Relaxed structures: InGa2Se4

Biaxial strain was applied to InGa2Se4 in the (100) plane. Positive strain is tensile. The atoms and the rest of the lattice relaxed, so that the only stress is the imposed one.

InGa2Se4 (P-42m), unstable to distortion according to a learned potential, relaxed in PBEsol (VASP):
{"group": "P-42m", "cell": {"a": 5.654, "c": 5.883}, "sites": [["Ga", "2f", 0, 0.5, 0.5], ["In", "1a", 0, 0, 0], ["Se", "4n", 0.2748, 0.2748, 0.2525]]}

InGa2Se4 (P-42m), unstable to distortion according to a learned potential, relaxed in LDA (GPAW) (doubtful: it relaxed to a cell whose proportions differ from the given one's by over 8%):
{"group": "P-42m", "cell": {"a": 5.652, "c": 5.613}, "sites": [["Ga", "2f", 0, 0.5, 0.5], ["In", "1a", 0, 0, 0], ["Se", "4n", 0.2778, 0.2778, 0.244]]}

InGa2Se4 (P-42m), unstable to distortion according to a learned potential, relaxed in BEEF-vdW (VASP):
{"group": "P-42m", "cell": {"a": 5.74, "c": 6.247}, "sites": [["Ga", "2f", 0, 0.5, 0.5], ["In", "1a", 0, 0, 0], ["Se", "4n", 0.2706, 0.2706, 0.2616]]}

InGa2Se4 (P-42m), -1.2% biaxial strain in the (100) plane, relaxed in r2SCAN (VASP):
{"group": "P222", "cell": {"a": 5.554, "b": 5.74, "c": 6.096}, "sites": [["Ga", "1f", 0.5, 0, 0.5], ["Ga", "1g", 0, 0.5, 0.5], ["In", "1a", 0, 0, 0], ["Se", "4u", 0.2717, 0.2675, 0.739]]}

InGa2Se4 (P-42m), -1.2% biaxial strain in the (100) plane, relaxed in PBEsol (VASP):
{"group": "P222", "cell": {"a": 5.584, "b": 5.748, "c": 5.818}, "sites": [["Ga", "1f", 0.5, 0, 0.5], ["Ga", "1g", 0, 0.5, 0.5], ["In", "1a", 0, 0, 0], ["Se", "4u", 0.2771, 0.2738, 0.7492]]}

InGa2Se4 (P-42m), -1.2% biaxial strain in the (100) plane, relaxed in BEEF-vdW (VASP):
{"group": "P222", "cell": {"a": 5.671, "b": 5.852, "c": 6.171}, "sites": [["Ga", "1f", 0.5, 0, 0.5], ["Ga", "1g", 0, 0.5, 0.5], ["In", "1a", 0, 0, 0], ["Se", "4u", 0.2729, 0.2683, 0.7408]]}

InGa2Se4 (P-42m), +1.2% biaxial strain in the (100) plane, relaxed in r2SCAN (VASP):
{"group": "P222", "cell": {"a": 5.505, "b": 5.689, "c": 6.244}, "sites": [["Ga", "1f", 0.5, 0, 0.5], ["Ga", "1g", 0, 0.5, 0.5], ["In", "1a", 0, 0, 0], ["Se", "4u", 0.2715, 0.268, 0.2654]]}

InGa2Se4 (P-42m), +1.2% biaxial strain in the (100) plane, relaxed in PBEsol (VASP):
{"group": "P222", "cell": {"a": 5.54, "b": 5.72, "c": 5.959}, "sites": [["Ga", "1f", 0.5, 0, 0.5], ["Ga", "1g", 0, 0.5, 0.5], ["In", "1a", 0, 0, 0], ["Se", "4u", 0.2763, 0.2726, 0.2543]]}

InGa2Se4 (P-42m), +1.2% biaxial strain in the (100) plane, relaxed in BEEF-vdW (VASP):
{"group": "P222", "cell": {"a": 5.626, "b": 5.809, "c": 6.321}, "sites": [["Ga", "1f", 0.5, 0, 0.5], ["Ga", "1g", 0, 0.5, 0.5], ["In", "1a", 0, 0, 0], ["Se", "4u", 0.2728, 0.2687, 0.2638]]}

InGa2Se4 (P-42m), +2.4% biaxial strain in the (100) plane, relaxed in r2SCAN (VASP):
{"group": "P222", "cell": {"a": 5.374, "b": 5.756, "c": 6.318}, "sites": [["Ga", "1f", 0.5, 0, 0.5], ["Ga", "1g", 0, 0.5, 0.5], ["In", "1a", 0, 0, 0], ["Se", "4u", 0.2737, 0.2668, 0.2674]]}

InGa2Se4 (P-42m), +2.4% biaxial strain in the (100) plane, relaxed in PBEsol (VASP):
{"group": "P222", "cell": {"a": 5.417, "b": 5.788, "c": 6.029}, "sites": [["Ga", "1f", 0.5, 0, 0.5], ["Ga", "1g", 0, 0.5, 0.5], ["In", "1a", 0, 0, 0], ["Se", "4u", 0.2783, 0.2705, 0.256]]}

InGa2Se4 (P-42m), +2.4% biaxial strain in the (100) plane, relaxed in LDA (GPAW):
{"group": "P222", "cell": {"a": 5.446, "b": 5.751, "c": 5.786}, "sites": [["Ga", "1e", 0.5, 0.5, 0], ["Ga", "1g", 0, 0.5, 0.5], ["In", "1a", 0, 0, 0], ["Se", "4u", 0.28, 0.2473, 0.7261]]}

InGa2Se4 (P-42m), +2.4% biaxial strain in the (100) plane, relaxed in BEEF-vdW (VASP):
{"group": "P222", "cell": {"a": 5.508, "b": 5.878, "c": 6.396}, "sites": [["Ga", "1f", 0.5, 0, 0.5], ["Ga", "1g", 0, 0.5, 0.5], ["In", "1a", 0, 0, 0], ["Se", "4u", 0.2751, 0.2671, 0.266]]}

InGa2Se4 (P-42m), +2.4% biaxial strain in the (100) plane, other dimensions held, relaxed in r2SCAN (VASP):
{"group": "P222", "cell": {"a": 5.621, "b": 5.756, "c": 6.318}, "sites": [["Ga", "1f", 0.5, 0, 0.5], ["Ga", "1g", 0, 0.5, 0.5], ["In", "1a", 0, 0, 0], ["Se", "4u", 0.2675, 0.2651, 0.2699]]}

InGa2Se4 (P-42m), +2.4% biaxial strain in the (100) plane, other dimensions held, relaxed in PBEsol (VASP):
{"group": "P222", "cell": {"a": 5.652, "b": 5.788, "c": 6.029}, "sites": [["Ga", "1f", 0.5, 0, 0.5], ["Ga", "1g", 0, 0.5, 0.5], ["In", "1a", 0, 0, 0], ["Se", "4u", 0.2712, 0.2681, 0.2587]]}

InGa2Se4 (P-42m), +2.4% biaxial strain in the (100) plane, other dimensions held, relaxed in BEEF-vdW (VASP):
{"group": "P222", "cell": {"a": 5.74, "b": 5.878, "c": 6.396}, "sites": [["Ga", "1f", 0.5, 0, 0.5], ["Ga", "1g", 0, 0.5, 0.5], ["In", "1a", 0, 0, 0], ["Se", "4u", 0.2692, 0.266, 0.2681]]}
